Relaxed structures: ZnO

The amount of Te in ZnO was varied, by putting it in place of one Zn atom in cells of 36, 16 and 8 atoms. In each cell the atoms and the lattice relaxed.

ZnO (P63mc), relaxed in PBEsol:
{"group": "P6_3mc", "cell": {"a": 3.23, "c": 5.214}, "sites": [["O", "2b", "1/3", "2/3", 0.379], ["Zn", "2b", "1/3", "2/3", 0]]}

Te substituting for Zn in ZnO (P63mc), 5.56% Te, relaxed in PBEsol:
36
Lattice="-0.0001 5.6204 5.2846 -4.8772 2.8437 -5.3197 -4.8773 -2.8437 5.3198" pbc="T T T"
O -6.506 1.895 -3.294
O -3.248 1.895 -3.294
O -4.877 4.726 -2.957
O -7.982 0.898 -0.806
O -1.771 0.897 -0.805
O -4.877 0.945 -0.681
O -4.877 6.57 -0.654
O -6.519 3.771 -0.604
O -3.235 3.771 -0.604
Zn -6.453 1.905 -0.018
Zn -3.301 1.905 -0.018
Zn -4.877 4.705 -0.007
O -4.877 -0.929 1.941
O -6.561 1.871 1.942
O -3.193 1.871 1.942
O -8.135 4.678 1.961
O -4.877 4.677 1.993
O -1.618 4.678 1.961
Zn -4.877 0.959 2.566
Zn -6.509 3.735 2.646
Zn -3.245 3.735 2.646
Zn -4.877 6.56 2.612
Zn -8.051 0.881 2.765
Zn -1.703 0.881 2.765
O -4.877 1.357 4.412
O -6.542 3.788 4.634
O -3.211 3.788 4.634
Zn -4.877 4.67 5.212
Zn -6.468 1.88 5.289
Zn -3.286 1.88 5.289
Zn -8.143 4.645 5.32
Zn -1.611 4.645 5.32
Te -4.876 -1.387 5.556
Zn -6.492 3.724 7.81
Zn -3.262 3.724 7.81
Zn -4.877 0.986 8.012

Te substituting for Zn in ZnO (P63mc), 5.56% Te, relaxed in r2SCAN:
36
Lattice="0.0001 5.6291 5.2834 -4.8837 2.8519 -5.3227 -4.8837 -2.852 5.3226" pbc="T T T"
O -6.515 1.894 -3.288
O -3.252 1.894 -3.288
O -4.883 4.729 -2.946
O -8.005 0.906 -0.809
O -1.761 0.906 -0.809
O -4.883 0.946 -0.679
O -6.53 3.777 -0.598
O -3.236 3.776 -0.598
O -4.883 6.578 -0.65
Zn -6.465 1.904 -0.026
Zn -3.301 1.904 -0.026
Zn -4.883 4.711 -0.009
O -4.883 -0.935 1.939
O -6.578 1.867 1.934
O -3.188 1.867 1.934
O -8.15 4.681 1.959
O -4.883 4.676 1.997
O -1.617 4.681 1.959
Zn -4.883 0.956 2.556
Zn -6.52 3.731 2.646
Zn -3.246 3.731 2.646
Zn -4.883 6.564 2.611
Zn -8.062 0.876 2.772
Zn -1.704 0.876 2.772
O -4.883 1.45 4.374
O -6.561 3.806 4.637
O -3.205 3.806 4.637
Zn -4.883 4.672 5.203
Zn -6.475 1.887 5.287
Zn -3.292 1.887 5.287
Zn -8.16 4.656 5.325
Zn -1.607 4.656 5.325
Te -4.883 -1.395 5.564
Zn -6.5 3.722 7.806
Zn -3.267 3.722 7.806
Zn -4.883 0.973 8.018

Te substituting for Zn in ZnO (P63mc), 5.56% Te, relaxed in HSE06:
36
Lattice="0.0003 5.6562 5.2881 -4.9032 2.87 -5.3322 -4.9036 -2.8705 5.3323" pbc="T T T"
O -6.543 1.906 -3.293
O -3.262 1.906 -3.292
O -4.902 4.751 -2.985
O -8.045 0.909 -0.797
O -1.758 0.91 -0.797
O -4.903 0.956 -0.673
O -4.903 6.606 -0.662
O -6.556 3.794 -0.606
O -3.249 3.793 -0.606
Zn -6.496 1.916 -0.027
Zn -3.309 1.915 -0.026
Zn -4.903 4.733 -0.019
O -6.603 1.88 1.941
O -3.203 1.88 1.941
O -4.903 -0.94 1.956
O -8.184 4.711 1.962
O -4.903 4.706 1.997
O -1.622 4.711 1.962
Zn -4.903 0.967 2.571
Zn -6.548 3.757 2.646
Zn -3.259 3.757 2.645
Zn -4.903 6.603 2.613
Zn -8.098 0.881 2.767
Zn -1.708 0.882 2.767
O -4.903 1.438 4.397
O -6.584 3.825 4.645
O -3.222 3.826 4.645
Zn -4.903 4.701 5.217
Zn -6.502 1.895 5.289
Zn -3.304 1.896 5.288
Zn -8.196 4.671 5.326
Zn -1.61 4.671 5.325
Te -4.902 -1.428 5.562
Zn -6.527 3.739 7.822
Zn -3.278 3.74 7.822
Zn -4.903 0.962 8.013

Te substituting for Zn in ZnO (P63mc), 12.5% Te, relaxed in PBEsol:
16
Lattice="-3.0337 0.0919 -5.3647 3.4058 -0.0344 -5.5831 -3.1067 -5.6482 0.1403" pbc="T T T"
O -1.375 -0.957 -8.965
Zn 0.319 -1.88 -8.423
O -2.863 -3.741 -8.313
Zn -1.171 -4.681 -8.081
O 0.295 -1.725 -6.481
O -4.361 -4.941 -6.092
O -1.238 -4.648 -6.017
O -3.039 -1.838 -5.978
Zn 1.858 -0.911 -5.586
Zn -3.093 -3.736 -5.36
Zn -1.373 -0.948 -5.329
Te 0.049 -3.331 -5.1
O -3.02 -3.77 -3.336
O -1.457 -0.827 -3.307
Zn -1.507 -4.862 -2.606
Zn 0.082 -1.842 -2.574

Te substituting for Zn in ZnO (P63mc), 12.5% Te, relaxed in r2SCAN:
16
Lattice="-3.0163 0.0816 -5.3719 3.4452 -0.0438 -5.6241 -3.1184 -5.6424 0.1465" pbc="T T T"
Zn 0.353 -1.89 -8.474
O -2.841 -3.734 -8.326
Zn -1.146 -4.669 -8.126
O 0.361 -1.79 -6.534
O -4.291 -5.002 -6.121
O -1.196 -4.634 -6.047
O -3.028 -1.839 -5.975
Zn 1.883 -0.907 -5.631
Zn -3.096 -3.741 -5.377
Zn -1.359 -0.969 -5.311
Te 0.072 -3.328 -5.138
O 1.67 -1.049 -3.639
O -3.019 -3.775 -3.349
O -1.456 -0.822 -3.294
Zn -1.494 -4.859 -2.62
Zn 0.098 -1.834 -2.572

Te substituting for Zn in ZnO (P63mc), 25% Te, relaxed in PBEsol:
8
Lattice="3.1954 0.0001 0 -1.5976 2.7588 -0.2177 0.0002 -0.92 11.7883" pbc="T T T"
Te -0.177 1.097 0.152
O -0.177 1.28 2.471
Zn 1.421 0.418 3.271
O 1.421 0.569 5.189
Zn -0.177 1.547 5.851
O -0.177 1.698 7.759
Zn 1.421 0.84 8.616
O -0.177 0.025 10.02

Te substituting for Zn in ZnO (P63mc), 25% Te, relaxed in r2SCAN:
8
Lattice="3.2053 -0.0001 0.0002 -1.6028 2.7675 -0.2184 0.0007 -0.9238 11.8116" pbc="T T T"
Te -0.177 1.1 0.147
O -0.177 1.285 2.489
Zn 1.425 0.419 3.28
O 1.425 0.571 5.203
Zn -0.178 1.551 5.855
O -0.177 1.702 7.769
Zn 1.425 0.84 8.613
O -0.177 0.026 10.056
